Crystal record: Mg2MnGaO5 (Ima2)

The starting structure is that of Ca2Ga2O5 (Ima2), with the Ga on one of its sites replaced by Mn, and Ca replaced by Mg.

Method
VASP relaxed the atoms and the lattice in PBE+U, with PBE PAW potentials (O, Mg, Mn_pv, Ga_d), a 520 eV cutoff, Gaussian smearing of 0.05 eV, U = 3.9 eV on Mn d and 5×5×5 k-points along the computed cell's own vectors. r2SCAN was run once at that geometry, with no U, from the same starting spins. The spins are collinear and spin–orbit coupling is left out, so no moment has an orbital part. An atom's moment is the part within a sphere round it, so the atoms' moments needn't add up to the cell's. In a test, such moments on V to Ni lay typically 0.2 to 0.4 μB from measured ordered moments. In a test, a search of spin orders like the one below ended with antiparallel spins for three in four known antiferromagnets, and with parallel ones for seven in eight ferromagnets.

Computing times, on virtual CPUs of a shared Intel Xeon server
Method | k-points | Work | Runs | Total CPU time
PBE+U (VASP) | 5×5×5 | 1 cell of 18 atoms, relaxed | 6 | 71 min
r2SCAN (VASP) | 5×5×5 | 1 cell of 18 atoms, fixed geometry | 1 | 32 min
A total includes any relaxation, mostly from another method's geometry, and further runs for band edges, spin states, other properties or references, whose cells and meshes can differ.

A machine-learned potential finds that the relaxed structure, once disturbed, distorts and gains about 163 meV per atom or more. The PBE+U formation energy is against the pure elements, each relaxed by the same method but with no U on Mn. It includes the fitted corrections of Wang et al. (2021) that the Materials Project uses: −0.687 eV for each O and −1.668 eV for each Mn. In a test on known compounds, such values lay typically 0.05 eV per atom from measured enthalpies, and over 0.18 in one case of ten. It doesn't show whether the crystal is stable against other compounds.

Results
Property | Method and value
Net spin moment of the 18-atom cell | PBE+U gives 0.00 μB, r2SCAN gives 0.00 μB
Formation energy | PBE+U gives −2.354 eV/atom
Volume | PBE+U gives 10.76 Å³ per atom

In PBE+U the state given has antiparallel spins that cancel, and a gap at the computed k-points. Its spins started with sizes of 5 μB on Mn. The crystal was first relaxed from a start with parallel spins, and one other pattern of signs was then tried at that geometry. That lay 41 meV per atom of Mn below the first state, so it was relaxed in its turn and is the one given. The first had parallel spins, with a net moment of 8.00 μB for this cell. An order that wasn't tried may lie lower. The relaxation kept the symmetry of the atoms and their starting spins. Any distortions of under 0.02 Å were then averaged out.

Structure
The crystal is orthorhombic (Ima2). Its 18-atom cell in JSON:
{"lattice_angstrom": [[0.0, 0.0, 5.3966], [0.0, 5.2972, 0.0], [-6.7749, 2.6486, 2.6983]], "species": ["O", "O", "O", "O", "O", "O", "O", "O", "O", "O", "Mg", "Mg", "Mg", "Mg", "Mn", "Mn", "Ga", "Ga"], "fractional": [[0.7923, 0.2811, 0.9107], [0.703, 0.7189, 0.0893], [0.2923, 0.3082, 0.9107], [0.203, 0.6918, 0.0893], [0.6751, 0.6187, 0.5], [0.1751, 0.3813, 0.5], [0.2721, 0.0036, 0.2852], [0.5573, 0.9964, 0.7148], [0.0573, 0.7888, 0.7148], [0.7721, 0.2112, 0.2852], [0.6669, 0.618, 0.7597], [0.4266, 0.382, 0.2403], [0.1669, 0.1223, 0.7597], [0.9266, 0.8777, 0.2403], [0.8262, 0.2616, 0.5], [0.3262, 0.7384, 0.5], [0.4973, 0.0, 0.0], [0.9973, 0.5, 0.0]]}

Spin moments in μB, in the same order of atoms:
PBE+U: −0.02 0.02 0.02 −0.02 0.03 −0.03 0.06 −0.06 0.06 −0.06 0.00 0.00 0.00 0.00 3.85 −3.85 0.00 0.00
r2SCAN: −0.01 0.01 0.01 −0.01 0.04 −0.04 0.02 −0.02 0.02 −0.02 0.00 0.00 0.00 0.00 3.66 −3.66 0.00 0.00